Relaxed structures: Mg2Sc2Au3Zn

In Mg2Sc2Au3Zn, one Mg atom in 8 was replaced by Ag, In or Pb. All runs used one cell of 32 atoms, in which the atoms and the lattice relaxed.

Ag substituting for Mg in Mg2Sc2Au3Zn (P-4m2), 1 in 8, relaxed in r2SCAN:
32
Lattice="0 9.3399 0 -9.3871 0 0 -4.6935 -4.67 6.6079" pbc="T T T"
Au -4.694 0.034 0.026
Au -4.694 4.636 0.026
Au -7.085 7.005 0.045
Au -2.302 7.005 0.045
Sc -4.694 2.335 1.62
Sc -4.694 7.005 1.603
Mg -7.047 -0.003 1.659
Mg -2.34 -0.003 1.659
Sc -9.387 2.335 1.674
Mg -7.047 4.673 1.659
Mg -2.34 4.673 1.659
Sc -9.387 7.005 1.677
Au -6.949 2.335 3.248
Au -2.438 2.335 3.248
Au -7.014 -2.335 3.323
Au -2.373 -2.335 3.323
Zn -9.387 0.022 3.332
Zn -4.694 -0.002 3.31
Zn -9.387 4.648 3.332
Zn -4.694 4.672 3.31
Mg -9.387 -2.335 4.948
Mg -4.694 -2.335 4.949
Ag -9.387 2.335 4.858
Sc -11.714 0.035 4.965
Sc -7.06 0.035 4.965
Mg -4.694 2.335 4.963
Sc -11.714 4.635 4.965
Sc -7.06 4.635 4.965
Au -11.764 -2.335 6.589
Au -7.01 -2.335 6.589
Au -4.694 -0.008 6.594
Au -4.694 4.678 6.594

Ag substituting for Mg in Mg2Sc2Au3Zn (P-4m2), 1 in 8, relaxed in PBEsol:
32
Lattice="0 9.2786 0 -9.3234 0 0 -4.6617 -4.6393 6.5607" pbc="T T T"
Au -4.662 0.03 0.021
Au -4.662 4.609 0.021
Au -7.033 6.959 0.038
Au -2.29 6.959 0.038
Mg -6.999 -0.003 1.646
Mg -2.325 -0.003 1.646
Sc -4.662 2.32 1.615
Mg -6.999 4.642 1.646
Mg -2.325 4.642 1.646
Sc -4.662 6.959 1.587
Sc -9.323 2.32 1.66
Sc -9.323 6.959 1.669
Au -6.917 2.32 3.23
Au -2.406 2.32 3.23
Au -6.965 -2.32 3.297
Au -2.358 -2.32 3.297
Zn -9.323 0.031 3.311
Zn -4.662 -0.006 3.285
Zn -9.323 4.608 3.311
Zn -4.662 4.645 3.285
Ag -9.323 2.32 4.838
Mg -9.323 -2.32 4.911
Mg -4.662 -2.32 4.917
Sc -11.634 0.035 4.928
Sc -7.013 0.035 4.928
Mg -4.662 2.32 4.924
Sc -11.634 4.604 4.928
Sc -7.013 4.604 4.928
Au -11.677 -2.32 6.544
Au -6.969 -2.32 6.544
Au -4.662 -0.004 6.549
Au -4.662 4.643 6.549

In substituting for Mg in Mg2Sc2Au3Zn (P-4m2), 1 in 8, relaxed in r2SCAN:
32
Lattice="0 9.3706 0 -9.3955 0 0 -4.6977 -4.6853 6.629" pbc="T T T"
Au -4.698 0.052 0.048
Au -4.698 4.634 0.048
Au -7.11 7.028 0.048
Au -2.285 7.028 0.048
Sc -4.698 2.343 1.643
Sc -4.698 7.028 1.627
Mg -7.05 -0.002 1.661
Mg -2.346 -0.002 1.661
Sc -9.395 2.343 1.665
Mg -7.05 4.687 1.661
Mg -2.346 4.687 1.661
Sc -9.395 7.028 1.671
Au -7.025 -2.343 3.323
Au -2.371 -2.343 3.323
Zn -9.395 -0.04 3.292
Zn -4.698 -0.008 3.323
Au -6.963 2.343 3.266
Au -2.433 2.343 3.266
Zn -9.395 4.725 3.292
Zn -4.698 4.693 3.323
In -9.395 2.343 4.929
Mg -9.395 -2.343 4.97
Mg -4.698 -2.343 4.968
Sc -11.732 0.014 4.977
Sc -7.059 0.014 4.977
Mg -4.698 2.343 4.974
Sc -11.732 4.671 4.977
Sc -7.059 4.671 4.977
Au -11.763 -2.343 6.621
Au -7.028 -2.343 6.621
Au -4.698 -0.007 6.611
Au -4.698 4.692 6.611

In substituting for Mg in Mg2Sc2Au3Zn (P-4m2), 1 in 8, relaxed in PBEsol:
32
Lattice="0 9.3115 0 -9.3338 0 0 -4.6669 -4.6558 6.583" pbc="T T T"
Au -4.667 0.047 0.041
Au -4.667 4.609 0.041
Au -7.059 6.984 0.045
Au -2.274 6.984 0.045
Mg -7.003 -0.001 1.649
Mg -2.331 -0.001 1.649
Sc -4.667 2.328 1.634
Mg -7.003 4.657 1.649
Mg -2.331 4.657 1.649
Sc -4.667 6.984 1.617
Sc -9.334 2.328 1.654
Sc -9.334 6.984 1.659
Au -6.927 2.328 3.247
Au -2.407 2.328 3.247
Au -6.981 -2.328 3.3
Au -2.353 -2.328 3.3
Zn -9.334 -0.04 3.269
Zn -4.667 -0.008 3.299
Zn -9.334 4.696 3.269
Zn -4.667 4.664 3.299
Mg -9.334 -2.328 4.937
Mg -4.667 -2.328 4.935
Sc -11.655 0.014 4.942
Sc -7.013 0.014 4.942
In -9.334 2.328 4.899
Mg -4.667 2.328 4.939
Sc -11.655 4.641 4.942
Sc -7.013 4.641 4.942
Au -11.682 -2.328 6.576
Au -6.985 -2.328 6.576
Au -4.667 -0.005 6.568
Au -4.667 4.661 6.568

Pb substituting for Mg in Mg2Sc2Au3Zn (P-4m2), 1 in 8, relaxed in r2SCAN:
32
Lattice="0 9.3908 0 -9.4213 0 0 -4.7107 -4.6954 6.6593" pbc="T T T"
Au -4.711 0.099 0.091
Au -4.711 4.597 0.091
Au -7.182 7.043 0.09
Au -2.239 7.043 0.09
Sc -4.711 2.348 1.644
Sc -4.711 7.043 1.633
Mg -7.071 -0.002 1.669
Mg -2.351 -0.002 1.669
Sc -9.421 2.348 1.664
Mg -7.071 4.698 1.669
Mg -2.351 4.698 1.669
Sc -9.421 7.043 1.679
Au -6.918 2.348 3.242
Au -2.504 2.348 3.242
Au -7.035 -2.348 3.347
Au -2.386 -2.348 3.347
Zn -9.421 -0.089 3.276
Zn -4.711 -0.012 3.342
Zn -4.711 4.707 3.342
Zn -9.421 4.784 3.276
Pb -9.421 2.348 4.934
Mg -9.421 -2.348 4.997
Mg -4.711 -2.348 4.987
Sc -11.763 0.015 5.003
Sc -7.08 0.015 5.003
Mg -4.711 2.348 5.001
Sc -11.763 4.681 5.003
Sc -7.08 4.681 5.003
Au -11.81 -2.348 6.642
Au -7.032 -2.348 6.642
Au -4.711 -0.016 6.631
Au -4.711 4.711 6.631

Pb substituting for Mg in Mg2Sc2Au3Zn (P-4m2), 1 in 8, relaxed in PBEsol:
32
Lattice="0 9.3317 0 -9.3585 0 0 -4.6793 -4.6659 6.6118" pbc="T T T"
Au -4.679 0.092 0.081
Au -4.679 4.574 0.081
Au -7.127 6.999 0.085
Au -2.232 6.999 0.085
Sc -4.679 2.333 1.635
Sc -4.679 6.999 1.622
Mg -7.022 -0.002 1.656
Mg -2.336 -0.002 1.656
Sc -9.359 2.333 1.656
Mg -7.022 4.668 1.656
Mg -2.336 4.668 1.656
Sc -9.359 6.999 1.665
Au -6.885 2.333 3.224
Au -2.474 2.333 3.224
Au -6.993 -2.333 3.321
Au -2.365 -2.333 3.321
Zn -9.359 -0.089 3.252
Zn -4.679 -0.012 3.317
Zn -4.679 4.678 3.317
Zn -9.359 4.755 3.252
Pb -9.359 2.333 4.907
Mg -9.359 -2.333 4.962
Mg -4.679 -2.333 4.953
Sc -11.685 0.015 4.967
Sc -7.032 0.015 4.967
Mg -4.679 2.333 4.965
Sc -11.685 4.651 4.967
Sc -7.032 4.651 4.967
Au -11.727 -2.333 6.597
Au -6.99 -2.333 6.597
Au -4.679 -0.014 6.589
Au -4.679 4.68 6.589
